Relaxed structures: Cu2GeSeS2

In Cu2GeSeS2, every Ge atom was replaced by Si, Sn or Pb. Each began in the structure of Cu2GeSeS2, and the atoms and the lattice relaxed within its symmetry.

Cu2GeSeS2 (Cc), relaxed in PBEsol (our DFT code):
{"group": "Cc", "cell": {"a": 6.514, "b": 11.319, "c": 6.519, "beta": 109.06}, "sites": [["Cu", "4a", 0.0151, 0.0935, 0.0159], ["Cu", "4a", 0.0168, 0.263, 0.496], ["Ge", "4a", 0.0165, 0.413, 0.0181], ["S", "4a", 0.3806, 0.084, 0.1327], ["S", "4a", 0.3825, 0.2469, 0.6323], ["Se", "4a", 0.3995, 0.4129, 0.1294]]}

Cu2GeSeS2 (Cc), relaxed in SOGGA (VASP):
{"group": "Cc", "cell": {"a": 6.486, "b": 11.28, "c": 6.483, "beta": 108.98}, "sites": [["Cu", "4a", 0.4834, 0.2359, 0.004], ["Cu", "4a", 0.4855, 0.4061, 0.4846], ["Ge", "4a", 0.4829, 0.0869, 0.4811], ["S", "4a", 0.1178, 0.2537, 0.8682], ["S", "4a", 0.1193, 0.4167, 0.366], ["Se", "4a", 0.1002, 0.0873, 0.3717]]}

Cu2GeSeS2 (Cc), relaxed in r2SCANh (our DFT code):
{"group": "Cc", "cell": {"a": 6.545, "b": 11.431, "c": 6.506, "beta": 108.6}, "sites": [["Cu", "4a", 0.4842, 0.4045, 0.4838], ["Cu", "4a", 0.4856, 0.2375, 0.0041], ["Ge", "4a", 0.4807, 0.0859, 0.4797], ["S", "4a", 0.1148, 0.4195, 0.3608], ["S", "4a", 0.1169, 0.2582, 0.8725], ["Se", "4a", 0.1068, 0.0859, 0.3747]]}

Cu2GeSeS2 (Cc), relaxed in LDA (SIESTA):
{"group": "Cc", "cell": {"a": 6.499, "b": 11.311, "c": 6.509, "beta": 109.01}, "sites": [["Cu", "4a", 0.0158, 0.0948, 0.0179], ["Cu", "4a", 0.0185, 0.2646, 0.4952], ["Ge", "4a", 0.0148, 0.4121, 0.0169], ["S", "4a", 0.3793, 0.0846, 0.1309], ["S", "4a", 0.3816, 0.2479, 0.634], ["Se", "4a", 0.401, 0.4124, 0.1295]]}

Cu2SiSeS2 (Cc), relaxed in SOGGA (VASP):
{"group": "Cc", "cell": {"a": 6.374, "b": 11.17, "c": 6.32, "beta": 108.24}, "sites": [["Cu", "4a", 0.4827, 0.4036, 0.4845], ["Cu", "4a", 0.487, 0.2321, 0.0055], ["S", "4a", 0.1115, 0.4237, 0.3522], ["S", "4a", 0.1169, 0.2615, 0.8769], ["Se", "4a", 0.1103, 0.0873, 0.3793], ["Si", "4a", 0.4806, 0.0844, 0.4772]]}

Cu2SiSeS2 (Cc), relaxed in r2SCAN (our DFT code):
{"group": "Cc", "cell": {"a": 6.441, "b": 11.303, "c": 6.374, "beta": 108.06}, "sites": [["Cu", "4a", 0.4815, 0.4032, 0.4829], ["Cu", "4a", 0.4877, 0.2349, 0.0055], ["S", "4a", 0.1086, 0.4244, 0.3512], ["S", "4a", 0.1152, 0.2641, 0.8789], ["Se", "4a", 0.1154, 0.086, 0.3792], ["Si", "4a", 0.4806, 0.0839, 0.478]]}

Cu2SiSeS2 (Cc), relaxed in HSE06 (our DFT code):
{"group": "Cc", "cell": {"a": 6.48, "b": 11.432, "c": 6.374, "beta": 107.51}, "sites": [["Cu", "4a", 0.4848, 0.4021, 0.4835], ["Cu", "4a", 0.4875, 0.236, 0.0052], ["S", "4a", 0.1057, 0.4268, 0.3468], ["S", "4a", 0.1142, 0.2677, 0.881], ["Se", "4a", 0.1184, 0.0853, 0.3817], ["Si", "4a", 0.4785, 0.0827, 0.4773]]}

Cu2SiSeS2 (Cc), relaxed in LDA (SIESTA):
{"group": "Cc", "cell": {"a": 6.38, "b": 11.19, "c": 6.321, "beta": 108.14}, "sites": [["Cu", "4a", 0.4801, 0.4023, 0.4815], ["Cu", "4a", 0.4852, 0.2319, 0.0058], ["S", "4a", 0.112, 0.4232, 0.354], ["S", "4a", 0.1176, 0.2611, 0.876], ["Se", "4a", 0.1113, 0.0871, 0.3792], ["Si", "4a", 0.4827, 0.0848, 0.4789]]}

Cu2SnSeS2 (Cc), relaxed in SOGGA (VASP):
{"group": "Cc", "cell": {"a": 6.689, "b": 11.547, "c": 6.702, "beta": 109.6}, "sites": [["Cu", "4a", 0.0125, 0.0916, 0.0164], ["Cu", "4a", 0.0176, 0.2589, 0.4943], ["S", "4a", 0.3706, 0.0923, 0.1173], ["S", "4a", 0.375, 0.2591, 0.6402], ["Se", "4a", 0.4185, 0.4131, 0.1399], ["Sn", "4a", 0.0169, 0.4083, 0.0164]]}

Cu2SnSeS2 (Cc), relaxed in r2SCAN (our DFT code):
{"group": "Cc", "cell": {"a": 6.761, "b": 11.692, "c": 6.774, "beta": 109.53}, "sites": [["Cu", "4a", 0.0138, 0.0918, 0.0173], ["Cu", "4a", 0.0168, 0.2574, 0.4945], ["S", "4a", 0.3735, 0.0908, 0.1198], ["S", "4a", 0.3766, 0.2569, 0.6382], ["Se", "4a", 0.4136, 0.4138, 0.1389], ["Sn", "4a", 0.0167, 0.4087, 0.0158]]}

Cu2SnSeS2 (Cc), relaxed in r2SCANh (our DFT code):
{"group": "Cc", "cell": {"a": 6.755, "b": 11.688, "c": 6.759, "beta": 109.44}, "sites": [["Cu", "4a", 0.0131, 0.0924, 0.0167], ["Cu", "4a", 0.0165, 0.2579, 0.4946], ["S", "4a", 0.3756, 0.0881, 0.1231], ["S", "4a", 0.3771, 0.2547, 0.6366], ["Se", "4a", 0.4107, 0.4137, 0.1368], ["Sn", "4a", 0.0181, 0.4088, 0.0166]]}

Cu2SnSeS2 (Cc), relaxed in HSE06 (our DFT code):
{"group": "Cc", "cell": {"a": 6.794, "b": 11.775, "c": 6.791, "beta": 109.28}, "sites": [["Cu", "4a", 0.4833, 0.2422, 0.0057], ["Cu", "4a", 0.4901, 0.4073, 0.4848], ["S", "4a", 0.1217, 0.2478, 0.8645], ["S", "4a", 0.1222, 0.4139, 0.3733], ["Se", "4a", 0.091, 0.0863, 0.3645], ["Sn", "4a", 0.4806, 0.0904, 0.4827]]}

Cu2SnSeS2 (Cc), relaxed in LDA (SIESTA):
{"group": "Cc", "cell": {"a": 6.687, "b": 11.572, "c": 6.721, "beta": 109.62}, "sites": [["Cu", "4a", 0.0138, 0.0924, 0.0186], ["Cu", "4a", 0.0185, 0.2598, 0.4933], ["S", "4a", 0.3698, 0.0931, 0.115], ["S", "4a", 0.3746, 0.2605, 0.6418], ["Se", "4a", 0.4194, 0.4128, 0.1407], ["Sn", "4a", 0.0148, 0.4073, 0.0149]]}

Cu2PbSeS2 (Cc), relaxed in SOGGA (VASP):
{"group": "Cc", "cell": {"a": 6.815, "b": 11.771, "c": 6.79, "beta": 109.9}, "sites": [["Cu", "4a", 0.0134, 0.0894, 0.0201], ["Cu", "4a", 0.0199, 0.2524, 0.4953], ["Pb", "4a", 0.0125, 0.4073, 0.0131], ["S", "4a", 0.3602, 0.1045, 0.0998], ["S", "4a", 0.369, 0.271, 0.6461], ["Se", "4a", 0.4359, 0.4152, 0.15]]}

Cu2PbSeS2 (Cc), relaxed in r2SCAN (our DFT code):
{"group": "Cc", "cell": {"a": 6.889, "b": 11.959, "c": 6.865, "beta": 109.69}, "sites": [["Cu", "4a", 0.4806, 0.2489, 0.004], ["Cu", "4a", 0.4853, 0.4108, 0.4799], ["Pb", "4a", 0.4883, 0.0924, 0.4867], ["S", "4a", 0.1299, 0.2296, 0.8552], ["S", "4a", 0.1378, 0.3954, 0.3982], ["Se", "4a", 0.0672, 0.084, 0.3515]]}

Cu2PbSeS2 (Cc), relaxed in HSE06 (our DFT code):
{"group": "Cc", "cell": {"a": 6.893, "b": 11.897, "c": 6.906, "beta": 109.75}, "sites": [["Cu", "4a", 0.0124, 0.0899, 0.018], ["Cu", "4a", 0.0173, 0.2551, 0.4954], ["Pb", "4a", 0.0175, 0.4059, 0.0145], ["S", "4a", 0.3698, 0.0926, 0.1128], ["S", "4a", 0.3737, 0.2615, 0.641], ["Se", "4a", 0.4204, 0.4139, 0.1427]]}

Cu2PbSeS2 (Cc), relaxed in LDA (SIESTA):
{"group": "Cc", "cell": {"a": 6.813, "b": 11.783, "c": 6.813, "beta": 109.98}, "sites": [["Cu", "4a", 0.0144, 0.0907, 0.0214], ["Cu", "4a", 0.0204, 0.2537, 0.4935], ["Pb", "4a", 0.0113, 0.4063, 0.013], ["S", "4a", 0.3602, 0.1046, 0.0991], ["S", "4a", 0.3683, 0.2721, 0.6474], ["Se", "4a", 0.4363, 0.4148, 0.15]]}

Cu2PbSeS2 (Cc), held on the lattice of Cu2GeSeS2, relaxed in PBEsol (our DFT code):
{"group": "Cc", "cell": {"a": 6.514, "b": 11.318, "c": 6.521, "beta": 109.07}, "sites": [["Cu", "4a", 0.0116, 0.2583, 0.4836], ["Cu", "4a", 0.0132, 0.0846, 0.0218], ["Pb", "4a", 0.0201, 0.4031, 0.0198], ["S", "4a", 0.3601, 0.2748, 0.6403], ["S", "4a", 0.3631, 0.0983, 0.1053], ["Se", "4a", 0.4428, 0.4092, 0.1536]]}

Cu2PbSeS2 (Cc), held on the lattice of Cu2GeSeS2, relaxed in SOGGA (VASP):
{"group": "Cc", "cell": {"a": 6.485, "b": 11.278, "c": 6.485, "beta": 108.98}, "sites": [["Cu", "4a", 0.4823, 0.4209, 0.4707], ["Cu", "4a", 0.4993, 0.2372, 0.028], ["Pb", "4a", 0.4743, 0.103, 0.4764], ["S", "4a", 0.1323, 0.4079, 0.3918], ["S", "4a", 0.149, 0.2206, 0.8684], ["Se", "4a", 0.0518, 0.0968, 0.3403]]}

Cu2PbSeS2 (Cc), held on the lattice of Cu2GeSeS2, relaxed in r2SCAN (our DFT code):
{"group": "Cc", "cell": {"a": 6.552, "b": 11.408, "c": 6.546, "beta": 108.88}, "sites": [["Cu", "4a", 0.4858, 0.2435, 0.0125], ["Cu", "4a", 0.486, 0.414, 0.4786], ["Pb", "4a", 0.4818, 0.096, 0.4821], ["S", "4a", 0.1358, 0.4015, 0.3947], ["S", "4a", 0.1366, 0.2277, 0.8587], ["Se", "4a", 0.0631, 0.0888, 0.3491]]}

Cu2PbSeS2 (Cc), held on the lattice of Cu2GeSeS2, relaxed in HSE06 (our DFT code):
{"group": "Cc", "cell": {"a": 6.582, "b": 11.524, "c": 6.535, "beta": 108.34}, "sites": [["Cu", "4a", 0.4859, 0.2392, 0.0075], ["Cu", "4a", 0.4879, 0.4122, 0.4802], ["Pb", "4a", 0.4782, 0.0978, 0.4829], ["S", "4a", 0.132, 0.4106, 0.3888], ["S", "4a", 0.133, 0.2343, 0.8595], ["Se", "4a", 0.0721, 0.0894, 0.3566]]}

Cu2PbSeS2 (Cc), held on the lattice of Cu2GeSeS2, relaxed in LDA (SIESTA):
{"group": "Cc", "cell": {"a": 6.499, "b": 11.31, "c": 6.511, "beta": 109.02}, "sites": [["Cu", "4a", 0.008, 0.2635, 0.4772], ["Cu", "4a", 0.0161, 0.081, 0.0283], ["Pb", "4a", 0.021, 0.3968, 0.0187], ["S", "4a", 0.3558, 0.2794, 0.639], ["S", "4a", 0.3649, 0.0927, 0.1037], ["Se", "4a", 0.4452, 0.4039, 0.1576]]}
